Computed properties of CdHg2ZnO4 (Cmmm)

CdHg2ZnO4 was derived from Cd3ZnO4 (Cmmm) by replacing 66.7% of the Cd by Mg in an ordered pattern, then replacing Mg by Hg.

The geometry is from r2SCAN (VASP, 520 eV cutoff) under symmetry constraints. Values from PBEsol (GPAW) follow a separate relaxation.

Computing times, on virtual CPUs of a shared Intel Xeon server
Method | k-points | One run
r2SCAN (VASP) | 8×8×13 | not given
r2SCAN (GPAW) | 8×8×13 | 7.6 min on 8 CPUs
PBEsol (GPAW) | 8×8×13 | 3 min on 8 CPUs
MN15-L (VASP) | 8×8×13 | not given
SCAN (VASP) | 8×8×13 | not given
One run is the wall time to compute the 8-atom cell from scratch, at fixed geometry with those k-points, plus any analysis of its bands, orbitals and charges, which differs between methods.

A machine-learned potential finds that this structure, once disturbed, distorts and gains at least 54 meV per atom. The density of states is a broadened average over interpolated bands, and can be 20% or more from the value at the Fermi level itself.

Orthorhombic, Cmmm (No. 65), with a = 6.715 Å, b = 9.389 Å, c = 3.378 Å
O 4h (0.238, 0, 1/2), 4i (0, 0.291, 0)
Zn 2b (0, 1/2, 0)
Cd 2a (0, 0, 0)
Hg 4f (1/4, 1/4, 1/2)

Property | Method and value
Formation energy (eV/atom) | r2SCAN gives −0.750, PBEsol gives −0.668
Volume per atom (Å³) | r2SCAN gives 13.31, PBEsol gives 13.07
Density of states at E_F (states/eV per atom) | r2SCAN gives 0.14, PBEsol gives 0.17

It has no band gap in r2SCAN, and the states at the Fermi level are mainly O p and Hg d. Local-orbital LDA in the program SIESTA disagrees on the formation energy, giving −1.187 eV/atom. The machine-learned potential SevenNet-0 has no result, as it relaxes the crystal to another structure.